Computed properties of Nb2WMoS5Te3 (Pm)

This crystal was derived from W3MoS5Te3 (Pm; itself made from WS2 by substitution) by replacing 66.7% of the W by Nb in an ordered pattern.

Method
We optimised the atoms and lattice with plane-wave r2SCAN+D3(BJ) in VASP, keeping the symmetry. For comparison we relaxed it with rev-vdW-DF2 (VASP).

Computing times, on virtual CPUs of a shared AMD EPYC server
Method | k-points | One run
r2SCAN+D3(BJ) (VASP) | 6×10×3 | 2.2 min on 16 CPUs
rev-vdW-DF2 (VASP) | 6×10×3 | 3 min on 8 CPUs
SCAN (VASP) | 6×10×3 | 6.4 min on 8 CPUs
HSE03 (VASP) | 3×5×2 | 9.1 min on 16 CPUs
One run is the wall time to compute the 12-atom cell from scratch, at fixed geometry with those k-points, plus any analysis of its bands, orbitals and charges, which differs between methods.

The formation energy's elemental references include the S8 molecule. The density of states is a broadened average over interpolated bands, and can be 20% or more from the value at the Fermi level itself.

Properties
Method | Formation energy (eV/atom) | Volume per atom (Å³) | Density of states within 0.4 eV of E_F (states/eV per atom)
r2SCAN+D3(BJ) | −0.828 | 21.32 | 0.46
rev-vdW-DF2 | −0.786 | 21.20 | 0.55

It has no band gap in r2SCAN+D3(BJ).

Structure
The crystal is monoclinic (Pm). Its primitive cell in extended XYZ format, in Å:
12
Lattice="5.853 0 0.0053 0 3.3486 0 0.0125 0 13.0511" pbc="T T T"
S 1.922 0 8.27
S 1.926 0 11.26
S 0.981 1.674 4.89
S 4.932 1.674 8.251
S 4.922 1.674 11.292
Mo 5.004 1.674 3.359
Te 0.953 1.674 1.322
Te 3.911 0 1.542
Te 3.915 0 5.225
Nb 1.827 0 3.391
Nb 3.931 0 9.768
W 0.968 1.674 9.769